Relaxed structures: Au2BiAsO8

A uniaxial stress strained Au2BiAsO8 along [100]. Positive strain is tensile. Indices refer to the conventional cell of the ordered crystal (C2). The atoms and the rest of the lattice relaxed, so that the only stress is the imposed one.

Au2BiAsO8 (C2), relaxed in PBE (VASP):
{"group": "C2", "cell": {"a": 8.468, "b": 7.28, "c": 6.746, "beta": 94.61}, "sites": [["As", "2b", 0, 0.9994, 0.5], ["Au", "4c", 0.2449, 0.253, 0.7283], ["Bi", "2a", 0, 0.9979, 0], ["O", "4c", 0.0205, 0.1904, 0.7583], ["O", "4c", 0.0246, 0.8233, 0.3059], ["O", "4c", 0.2052, 0.059, 0.5194], ["O", "4c", 0.2359, 0.9256, 0.043]]}

Au2BiAsO8 (C2), +1% uniaxial strain along [100], relaxed in PBE (VASP):
{"group": "C2", "cell": {"a": 8.551, "b": 7.207, "c": 6.736, "beta": 94.52}, "sites": [["As", "2b", 0, 0.9999, 0.5], ["Au", "4c", 0.245, 0.253, 0.7283], ["Bi", "2a", 0, 0.9973, 0], ["O", "4c", 0.0219, 0.1921, 0.7579], ["O", "4c", 0.0257, 0.8215, 0.3057], ["O", "4c", 0.2037, 0.0587, 0.5181], ["O", "4c", 0.2341, 0.9262, 0.0417]]}

Au2BiAsO8 (C2), +2% uniaxial strain along [100], relaxed in PBE (VASP):
{"group": "C2", "cell": {"a": 8.636, "b": 7.135, "c": 6.73, "beta": 94.41}, "sites": [["As", "2b", 0, 0.0003, 0.5], ["Au", "4c", 0.2451, 0.253, 0.7285], ["Bi", "2a", 0, 0.9965, 0], ["O", "4c", 0.0234, 0.1936, 0.758], ["O", "4c", 0.0269, 0.8197, 0.3057], ["O", "4c", 0.2019, 0.059, 0.5165], ["O", "4c", 0.2322, 0.9263, 0.0401]]}

Au2BiAsO8 (C2), +3% uniaxial strain along [100], relaxed in PBE (VASP):
{"group": "C2", "cell": {"a": 8.72, "b": 7.064, "c": 6.723, "beta": 94.34}, "sites": [["As", "2b", 0, 0.0006, 0.5], ["Au", "4c", 0.2451, 0.253, 0.7286], ["Bi", "2a", 0, 0.9959, 0], ["O", "4c", 0.0249, 0.1952, 0.7578], ["O", "4c", 0.028, 0.8179, 0.3056], ["O", "4c", 0.2003, 0.059, 0.5153], ["O", "4c", 0.2303, 0.9267, 0.0388]]}

Au2BiAsO8 (C2), +3% uniaxial strain along [100], other dimensions held, relaxed in PBE (VASP):
{"group": "C2", "cell": {"a": 8.72, "b": 7.279, "c": 6.751, "beta": 94.75}, "sites": [["As", "2b", 0, 0.0012, 0.5], ["Au", "4c", 0.2451, 0.2529, 0.7284], ["Bi", "2a", 0, 0.9949, 0], ["O", "4c", 0.027, 0.1901, 0.7622], ["O", "4c", 0.0293, 0.824, 0.3077], ["O", "4c", 0.1993, 0.0633, 0.5157], ["O", "4c", 0.2296, 0.9216, 0.04]]}
